Relaxed structures: MgGa

In MgGa, every Mg atom was replaced by Al, Zn or Ag. Each began in the structure of MgGa, and the atoms and the lattice relaxed within its symmetry.

MgGa (R-3m), relaxed in PBEsol (our DFT code):
{"group": "R-3m", "cell": {"a": 3.113, "c": 13.559}, "sites": [["Ga", "3b", 0, 0, 0.5], ["Mg", "3a", 0, 0, 0]]}

MgGa (R-3m), relaxed in PBEsol+SOC (VASP):
{"group": "R-3m", "cell": {"a": 3.111, "c": 13.543}, "sites": [["Ga", "3b", 0, 0, 0.5], ["Mg", "3a", 0, 0, 0]]}

MgGa (R-3m), relaxed in vdW-DF3-opt2 (Quantum ESPRESSO):
{"group": "R-3m", "cell": {"a": 3.179, "c": 13.263}, "sites": [["Ga", "3b", 0, 0, 0.5], ["Mg", "3a", 0, 0, 0]]}

MgGa (R-3m), relaxed in r2SCAN (our DFT code):
{"group": "R-3m", "cell": {"a": 3.161, "c": 13.291}, "sites": [["Ga", "3b", 0, 0, 0.5], ["Mg", "3a", 0, 0, 0]]}

MgGa (R-3m), relaxed in HSE06 (our DFT code):
{"group": "R-3m", "cell": {"a": 3.168, "c": 13.48}, "sites": [["Ga", "3b", 0, 0, 0.5], ["Mg", "3a", 0, 0, 0]]}

MgGa (R-3m), relaxed in LDA (CP2K):
{"group": "R-3m", "cell": {"a": 3.149, "c": 13.192}, "sites": [["Ga", "3b", 0, 0, 0.5], ["Mg", "3a", 0, 0, 0]]}

AlGa (R-3m), relaxed in PBEsol (our DFT code):
{"group": "R-3m", "cell": {"a": 2.935, "c": 13.459}, "sites": [["Al", "3a", 0, 0, 0], ["Ga", "3b", 0, 0, 0.5]]}

AlGa (R-3m), relaxed in PBEsol+SOC (VASP):
{"group": "R-3m", "cell": {"a": 2.934, "c": 13.454}, "sites": [["Al", "3a", 0, 0, 0], ["Ga", "3b", 0, 0, 0.5]]}

AlGa (R-3m), relaxed in vdW-DF3-opt2 (Quantum ESPRESSO):
{"group": "R-3m", "cell": {"a": 2.969, "c": 13.601}, "sites": [["Al", "3a", 0, 0, 0], ["Ga", "3b", 0, 0, 0.5]]}

AlGa (R-3m), relaxed in r2SCAN (our DFT code):
{"group": "R-3m", "cell": {"a": 2.931, "c": 13.363}, "sites": [["Al", "3a", 0, 0, 0], ["Ga", "3b", 0, 0, 0.5]]}

ZnGa (R-3m), relaxed in PBEsol (our DFT code):
{"group": "R-3m", "cell": {"a": 3.025, "c": 12.013}, "sites": [["Ga", "3b", 0, 0, 0.5], ["Zn", "3a", 0, 0, 0]]}

ZnGa (R-3m), relaxed in PBEsol+SOC (VASP):
{"group": "R-3m", "cell": {"a": 3.025, "c": 12.012}, "sites": [["Ga", "3b", 0, 0, 0.5], ["Zn", "3a", 0, 0, 0]]}

ZnGa (R-3m), relaxed in vdW-DF3-opt2 (Quantum ESPRESSO):
{"group": "R-3m", "cell": {"a": 3.091, "c": 11.925}, "sites": [["Ga", "3b", 0, 0, 0.5], ["Zn", "3a", 0, 0, 0]]}

ZnGa (R-3m), relaxed in r2SCAN (our DFT code):
{"group": "R-3m", "cell": {"a": 3.045, "c": 12.031}, "sites": [["Ga", "3b", 0, 0, 0.5], ["Zn", "3a", 0, 0, 0]]}

ZnGa (R-3m), relaxed in HSE06 (our DFT code):
{"group": "R-3m", "cell": {"a": 3.054, "c": 12.324}, "sites": [["Ga", "3b", 0, 0, 0.5], ["Zn", "3a", 0, 0, 0]]}

ZnGa (R-3m), relaxed in LDA (CP2K):
{"group": "R-3m", "cell": {"a": 3.016, "c": 11.771}, "sites": [["Ga", "3b", 0, 0, 0.5], ["Zn", "3a", 0, 0, 0]]}

AgGa (R-3m), relaxed in PBEsol+SOC (VASP):
{"group": "R-3m", "cell": {"a": 2.938, "c": 13.285}, "sites": [["Ag", "3a", 0, 0, 0], ["Ga", "3b", 0, 0, 0.5]]}

AgGa (R-3m), relaxed in vdW-DF3-opt2 (Quantum ESPRESSO):
{"group": "R-3m", "cell": {"a": 2.984, "c": 13.395}, "sites": [["Ag", "3a", 0, 0, 0], ["Ga", "3b", 0, 0, 0.5]]}

AgGa (R-3m), relaxed in r2SCAN (our DFT code):
{"group": "R-3m", "cell": {"a": 2.962, "c": 13.446}, "sites": [["Ag", "3a", 0, 0, 0], ["Ga", "3b", 0, 0, 0.5]]}

AgGa (R-3m), relaxed in HSE06 (our DFT code):
{"group": "R-3m", "cell": {"a": 2.985, "c": 13.571}, "sites": [["Ag", "3a", 0, 0, 0], ["Ga", "3b", 0, 0, 0.5]]}

AgGa (R-3m), relaxed in LDA (CP2K):
{"group": "R-3m", "cell": {"a": 2.93, "c": 13.102}, "sites": [["Ag", "3a", 0, 0, 0], ["Ga", "3b", 0, 0, 0.5]]}

AlGa (R-3m), held on the lattice of MgGa, relaxed in PBEsol (our DFT code):
{"group": "R-3m", "cell": {"a": 3.113, "c": 13.557}, "sites": [["Al", "3a", 0, 0, 0], ["Ga", "3b", 0, 0, 0.5]]}

AlGa (R-3m), held on the lattice of MgGa, relaxed in PBEsol+SOC (VASP):
{"group": "R-3m", "cell": {"a": 3.111, "c": 13.546}, "sites": [["Al", "3a", 0, 0, 0], ["Ga", "3b", 0, 0, 0.5]]}

AlGa (R-3m), held on the lattice of MgGa, relaxed in vdW-DF3-opt2 (Quantum ESPRESSO):
{"group": "R-3m", "cell": {"a": 3.179, "c": 13.263}, "sites": [["Al", "3a", 0, 0, 0], ["Ga", "3b", 0, 0, 0.5]]}

AlGa (R-3m), held on the lattice of MgGa, relaxed in r2SCAN (our DFT code):
{"group": "R-3m", "cell": {"a": 3.161, "c": 13.293}, "sites": [["Al", "3a", 0, 0, 0], ["Ga", "3b", 0, 0, 0.5]]}

AlGa (R-3m), held on the lattice of MgGa, relaxed in HSE06 (our DFT code):
{"group": "R-3m", "cell": {"a": 3.168, "c": 13.481}, "sites": [["Al", "3a", 0, 0, 0], ["Ga", "3b", 0, 0, 0.5]]}

AlGa (R-3m), held on the lattice of MgGa, relaxed in LDA (CP2K):
{"group": "R-3m", "cell": {"a": 3.148, "c": 13.195}, "sites": [["Al", "3a", 0, 0, 0], ["Ga", "3b", 0, 0, 0.5]]}
